Relaxed structures: Fe2Te

In Fe2Te, one Fe atom in 16 (10-fold site) was replaced by Ru or In. All runs used one cell of 24 atoms, in which the atoms and the lattice relaxed.

Fe2Te (P-3m1), spin-polarized, relaxed in r2SCAN+D3(BJ) (our DFT code):
{"group": "P-3m1", "cell": {"a": 4.188, "c": 7.507}, "sites": [["Fe", "2c", 0, 0, 0.1529], ["Fe", "2d", "1/3", "2/3", 0.0719], ["Te", "2d", "1/3", "2/3", 0.7064]]}

Fe2Te (P-3m1), spin-polarized, relaxed in BEEF-vdW (VASP):
{"group": "P-3m1", "cell": {"a": 4.105, "c": 7.844}, "sites": [["Fe", "2c", 0, 0, 0.1497], ["Fe", "2d", "1/3", "2/3", 0.058], ["Te", "2d", "1/3", "2/3", 0.7112]]}

Fe2Te (P-3m1), spin-polarized, relaxed in HSE06+D3(BJ) (our DFT code):
{"group": "P-3m1", "cell": {"a": 4.2, "c": 7.275}, "sites": [["Fe", "2c", 0, 0, 0.1587], ["Fe", "2d", "1/3", "2/3", 0.9234], ["Te", "2d", "1/3", "2/3", 0.3022]]}

Ru substituting for Fe (10-fold site) in Fe2Te (P-3m1), 1 in 16, spin-polarized, relaxed in r2SCAN+D3(BJ) (our DFT code):
{"group": "P3m1", "cell": {"a": 8.33, "c": 7.563}, "sites": [["Fe", "1a", 0, 0, 0.1666], ["Fe", "1b", "1/3", "2/3", 0.9326], ["Fe", "1c", "2/3", "1/3", 0.0731], ["Fe", "3d", 0.002, 0.501, 0.1488], ["Fe", "3d", 0.0025, 0.5012, 0.843], ["Fe", "3d", 0.1658, 0.3315, 0.0658], ["Fe", "3d", 0.3413, 0.1707, 0.9356], ["Ru", "1a", 0, 0, 0.8453], ["Te", "1b", "1/3", "2/3", 0.2949], ["Te", "1c", "2/3", "1/3", 0.7092], ["Te", "3d", 0.168, 0.3359, 0.7018], ["Te", "3d", 0.3363, 0.1682, 0.2977]]}

Ru substituting for Fe (10-fold site) in Fe2Te (P-3m1), 1 in 16, spin-polarized, relaxed in rVV10 (our DFT code):
{"group": "P3m1", "cell": {"a": 8.071, "c": 7.83}, "sites": [["Fe", "1a", 0, 0, 0.1555], ["Fe", "1b", "1/3", "2/3", 0.9422], ["Fe", "1c", "2/3", "1/3", 0.0649], ["Fe", "3d", 0.0049, 0.5024, 0.1496], ["Fe", "3d", 0.1657, 0.3314, 0.0542], ["Fe", "3d", 0.3414, 0.1707, 0.9481], ["Fe", "3d", 0.5028, 0.0055, 0.8519], ["Ru", "1a", 0, 0, 0.8472], ["Te", "1b", "1/3", "2/3", 0.2993], ["Te", "1c", "2/3", "1/3", 0.6966], ["Te", "3d", 0.1723, 0.3446, 0.6951], ["Te", "3d", 0.3335, 0.1668, 0.2992]]}

Ru substituting for Fe (10-fold site) in Fe2Te (P-3m1), 1 in 16, spin-polarized, relaxed in BEEF-vdW (VASP):
{"group": "P3m1", "cell": {"a": 8.166, "c": 7.893}, "sites": [["Fe", "1a", 0, 0, 0.153], ["Fe", "1b", "1/3", "2/3", 0.9432], ["Fe", "1c", "2/3", "1/3", 0.0618], ["Fe", "3d", 0.0024, 0.5012, 0.1491], ["Fe", "3d", 0.1651, 0.3301, 0.0539], ["Fe", "3d", 0.3396, 0.1698, 0.9476], ["Fe", "3d", 0.5014, 0.0029, 0.8531], ["Ru", "1a", 0, 0, 0.8473], ["Te", "1b", "1/3", "2/3", 0.2878], ["Te", "1c", "2/3", "1/3", 0.7095], ["Te", "3d", 0.1714, 0.3428, 0.7061], ["Te", "3d", 0.3308, 0.1654, 0.2892]]}

Ru substituting for Fe (10-fold site) in Fe2Te (P-3m1), 1 in 16, spin-polarized, relaxed in HSE06+D3(BJ) (our DFT code):
{"group": "P3m1", "cell": {"a": 8.399, "c": 7.295}, "sites": [["Fe", "1a", 0, 0, 0.2006], ["Fe", "1b", "1/3", "2/3", 0.9221], ["Fe", "1c", "2/3", "1/3", 0.0809], ["Fe", "3d", 0.0024, 0.5012, 0.1481], ["Fe", "3d", 0.0053, 0.5026, 0.8273], ["Fe", "3d", 0.1632, 0.3264, 0.0724], ["Fe", "3d", 0.3403, 0.1701, 0.929], ["Ru", "1a", 0, 0, 0.8465], ["Te", "1b", "1/3", "2/3", 0.3002], ["Te", "1c", "2/3", "1/3", 0.707], ["Te", "3d", 0.1649, 0.3299, 0.6946], ["Te", "3d", 0.3442, 0.1721, 0.3095]]}

In substituting for Fe (10-fold site) in Fe2Te (P-3m1), 1 in 16, spin-polarized, relaxed in r2SCAN+D3(BJ) (our DFT code):
{"group": "P3m1", "cell": {"a": 8.393, "c": 7.714}, "sites": [["Fe", "1a", 0, 0, 0.1641], ["Fe", "1b", "1/3", "2/3", 0.9315], ["Fe", "1c", "2/3", "1/3", 0.0827], ["Fe", "3d", 0.0017, 0.5009, 0.1527], ["Fe", "3d", 0.004, 0.502, 0.8539], ["Fe", "3d", 0.1641, 0.3282, 0.0601], ["Fe", "3d", 0.351, 0.1755, 0.9479], ["In", "1a", 0, 0, 0.8232], ["Te", "1b", "1/3", "2/3", 0.2829], ["Te", "1c", "2/3", "1/3", 0.7243], ["Te", "3d", 0.183, 0.3659, 0.6837], ["Te", "3d", 0.3332, 0.1666, 0.2988]]}

In substituting for Fe (10-fold site) in Fe2Te (P-3m1), 1 in 16, spin-polarized, relaxed in rVV10 (our DFT code):
{"group": "P3m1", "cell": {"a": 8.173, "c": 7.868}, "sites": [["Fe", "1a", 0, 0, 0.853], ["Fe", "1b", "1/3", "2/3", 0.0534], ["Fe", "1c", "2/3", "1/3", 0.9292], ["Fe", "3d", 0.0058, 0.5029, 0.845], ["Fe", "3d", 0.1676, 0.3352, 0.9467], ["Fe", "3d", 0.3489, 0.1744, 0.0415], ["Fe", "3d", 0.5017, 0.0035, 0.1427], ["In", "1a", 0, 0, 0.1896], ["Te", "1b", "1/3", "2/3", 0.7003], ["Te", "1c", "2/3", "1/3", 0.2931], ["Te", "3d", 0.1886, 0.3773, 0.316], ["Te", "3d", 0.3333, 0.1666, 0.7018]]}

In substituting for Fe (10-fold site) in Fe2Te (P-3m1), 1 in 16, spin-polarized, relaxed in BEEF-vdW (VASP):
{"group": "P3m1", "cell": {"a": 8.331, "c": 7.913}, "sites": [["Fe", "1a", 0, 0, 0.8529], ["Fe", "1b", "1/3", "2/3", 0.0542], ["Fe", "1c", "2/3", "1/3", 0.9265], ["Fe", "3d", 0.0079, 0.5039, 0.8458], ["Fe", "3d", 0.166, 0.332, 0.9463], ["Fe", "3d", 0.3483, 0.1741, 0.0464], ["Fe", "3d", 0.5027, 0.0055, 0.1399], ["In", "1a", 0, 0, 0.1877], ["Te", "1b", "1/3", "2/3", 0.7072], ["Te", "1c", "2/3", "1/3", 0.2846], ["Te", "3d", 0.1883, 0.3766, 0.3039], ["Te", "3d", 0.332, 0.166, 0.7133]]}

In substituting for Fe (10-fold site) in Fe2Te (P-3m1), 1 in 16, spin-polarized, relaxed in HSE06+D3(BJ) (our DFT code):
{"group": "P3m1", "cell": {"a": 8.433, "c": 7.469}, "sites": [["Fe", "1a", 0, 0, 0.1926], ["Fe", "1b", "1/3", "2/3", 0.9309], ["Fe", "1c", "2/3", "1/3", 0.0851], ["Fe", "3d", 0.005, 0.5025, 0.8451], ["Fe", "3d", 0.0055, 0.5027, 0.1518], ["Fe", "3d", 0.1633, 0.3266, 0.0635], ["Fe", "3d", 0.3529, 0.1765, 0.9378], ["In", "1a", 0, 0, 0.8335], ["Te", "1b", "1/3", "2/3", 0.299], ["Te", "1c", "2/3", "1/3", 0.7093], ["Te", "3d", 0.18, 0.3601, 0.6779], ["Te", "3d", 0.3407, 0.1704, 0.3073]]}
